Crystal record: SrMg4Si3 (P4/mmm)

This crystal was built from BaMg4Si3 (P4/mmm) by replacing Ba by Sr.

How was it computed?
We optimised the atoms and lattice with plane-wave PBEsol in VASP, keeping the symmetry. We then ran LAK (VASP) on the result. For comparison we relaxed it with the machine-learned potential PET-OMAD-S.

Computing times, on virtual CPUs of a shared server
Method | k-points | One run
PBEsol (VASP) | 9×9×5 | 1.8 min on 1 CPU
LAK (VASP) | 9×9×5 | 7.8 min on 1 CPU
PET-OMAD-S | n/a | under 1 s on 1 CPU
One run is the wall time to compute the 8-atom cell from scratch, at fixed geometry with those k-points, plus any analysis of its bands, orbitals and charges, which differs between methods.

The density of states is a broadened average over interpolated bands, and can be 20% or more from the value at the Fermi level itself.

Where are the atoms?
The crystal is tetragonal (P4/mmm). Its primitive cell in POSCAR format:
SrMg4Si3
1.0
4.4877 0 0
0 4.4877 0
0 0 8.6144
Mg Si Sr
4 3 1
Direct
0.5 0 0.6828
0 0.5 0.6828
0.5 0 0.3172
0 0.5 0.3172
0 0 0.5
0.5 0.5 0.8611
0.5 0.5 0.1389
0 0 0

What does the calculation predict?
Property | Method and value
Formation energy (eV/atom) | PBEsol gives −0.287, PET-OMAD-S gives −0.291
Volume per atom (Å³) | PBEsol gives 21.69, PET-OMAD-S gives 21.65
Bulk modulus (GPa) | PET-OMAD-S gives 52
Density of states at E_F (states/eV per atom) | PBEsol gives 0.21, LAK gives 0.06

It has no band gap in PBEsol.

What is known of its stability?
At 0 K, PET-OMAD-S finds no imaginary vibration in a supercell of 32 atoms.